Relaxed structures: Cd7HgSe6Te2

In Cd7HgSe6Te2, every Cd atom was replaced by Be, Mg or Zn. Each began in the structure of Cd7HgSe6Te2, and the atoms and the lattice relaxed within its symmetry.

Zn7HgSe6Te2 (Amm2), held on the lattice of Cd7HgSe6Te2, relaxed in PBEsol:
{"group": "Amm2", "cell": {"a": 4.384, "b": 17.52, "c": 12.342}, "sites": [["Hg", "2b", 0.5, 0, 0.7487], ["Se", "2a", 0, 0, 0.124], ["Se", "2a", 0, 0, 0.6075], ["Se", "4e", 0.5, 0.122, 0.3708], ["Se", "4e", 0.5, 0.1284, 0.8847], ["Te", "4d", 0, 0.2471, 0.6276], ["Zn", "2b", 0.5, 0, 0.246], ["Zn", "4d", 0, 0.1193, 0.4895], ["Zn", "4d", 0, 0.1219, 0.0027], ["Zn", "4e", 0.5, 0.2499, 0.2616]]}
